Relaxed structures: LaZn3Si

Films of LaZn3Si with (100) faces were cut to different thicknesses. Each has the bulk's composition, and bare surfaces. Indices refer to the conventional cell of the ordered crystal (I4mm). The in-plane lattice was held at the bulk's, and all atoms relaxed.

LaZn3Si (I4mm), relaxed in PBEsol:
{"group": "I4mm", "cell": {"a": 4.153, "c": 10.547}, "sites": [["La", "2a", 0, 0, 0.0001], ["Si", "2a", 0, 0, 0.3925], ["Zn", "2a", 0, 0, 0.6224], ["Zn", "4b", 0, 0.5, 0.255]]}

The (100) surface of LaZn3Si (I4mm), 4.2 Å film, relaxed in r2SCAN:
10
Lattice="4.1981 0 0 0 10.6382 0 0 0 15.0766" pbc="T T F"
Zn 0 7.986 6.263
Zn 2.099 9.419 6.28
Zn 0 2.566 6.658
La 2.099 5.084 6.676
Si 2.099 1.276 6.805
Si 0 6.595 8.271
Zn 2.099 7.885 8.418
La 0 10.403 8.401
Zn 2.099 2.667 8.814
Zn 0 4.1 8.797

The (100) surface of LaZn3Si (I4mm), 4.2 Å film, relaxed in PBEsol:
10
Lattice="4.1532 0 0 0 10.5466 0 0 0 15.0766" pbc="T T F"
Zn 0 7.874 6.289
Zn 2.077 9.316 6.288
Zn 0 2.567 6.627
Si 2.077 1.27 6.741
La 2.077 5.076 6.713
Si 0 6.544 8.336
Zn 2.077 7.841 8.45
La 0 10.349 8.364
Zn 2.077 2.601 8.788
Zn 0 4.043 8.789

The (100) surface of LaZn3Si (I4mm), 6.2 Å film, relaxed in r2SCAN:
15
Lattice="4.1981 0 0 0 10.6382 0 0 0 17.1532" pbc="T T F"
Zn 0 2.589 6.308
Si 2.099 1.361 6.405
La 2.099 5.006 6.507
Zn 2.099 9.485 6.522
Zn 0 8.045 6.872
La 0 0.239 8.577
Zn 2.099 2.538 8.577
Zn 0 3.851 8.577
Si 0 6.246 8.577
Zn 2.099 7.83 8.577
Zn 0 8.045 10.281
La 2.099 5.006 10.646
Zn 2.099 9.485 10.631
Si 2.099 1.361 10.748
Zn 0 2.589 10.845

The (100) surface of LaZn3Si (I4mm), 6.2 Å film, relaxed in PBEsol:
15
Lattice="4.1532 0 0 0 10.5466 0 0 0 17.1532" pbc="T T F"
Zn 0 2.572 6.335
Si 2.077 1.345 6.415
La 2.077 5 6.542
Zn 2.077 9.4 6.543
Zn 0 7.963 6.868
La 0 0.225 8.577
Zn 2.077 2.514 8.577
Zn 0 3.811 8.577
Si 0 6.181 8.577
Zn 2.077 7.746 8.577
Zn 0 7.963 10.285
La 2.077 5 10.611
Zn 2.077 9.4 10.61
Si 2.077 1.345 10.738
Zn 0 2.572 10.818

The (100) surface of LaZn3Si (I4mm), 8.3 Å film, relaxed in r2SCAN:
20
Lattice="4.1981 0 0 0 10.6382 0 0 0 19.2298" pbc="T T F"
Zn 2.099 9.434 6.385
Si 2.099 1.367 6.484
Zn 0 2.579 6.465
La 2.099 5.154 6.508
Zn 0 7.933 6.507
La 0 0.019 8.491
Si 0 6.409 8.505
Zn 2.099 7.861 8.513
Zn 0 3.996 8.591
Zn 2.099 2.589 8.701
Zn 0 7.908 10.529
Zn 2.099 9.315 10.639
Si 2.099 1.09 10.724
Zn 0 2.542 10.717
La 2.099 5.338 10.739
Zn 2.099 2.614 12.722
Si 0 6.686 12.746
La 0 10.474 12.722
Zn 0 4.115 12.844
Zn 2.099 7.898 12.765

The (100) surface of LaZn3Si (I4mm), 8.3 Å film, relaxed in PBEsol:
20
Lattice="4.1532 0 0 0 10.5466 0 0 0 19.2298" pbc="T T F"
Zn 2.077 9.354 6.414
Si 2.077 1.359 6.507
Zn 0 2.575 6.481
La 2.077 5.127 6.547
Zn 0 7.857 6.533
La 0 0.031 8.501
Si 0 6.335 8.522
Zn 2.077 7.786 8.522
Zn 0 3.948 8.608
Zn 2.077 2.563 8.712
Zn 0 7.836 10.517
Zn 2.077 9.221 10.622
Si 2.077 1.062 10.708
Zn 0 2.512 10.708
La 2.077 5.304 10.729
Zn 2.077 2.583 12.697
Si 0 6.633 12.723
Zn 2.077 7.848 12.749
La 0 10.4 12.683
Zn 0 4.081 12.816
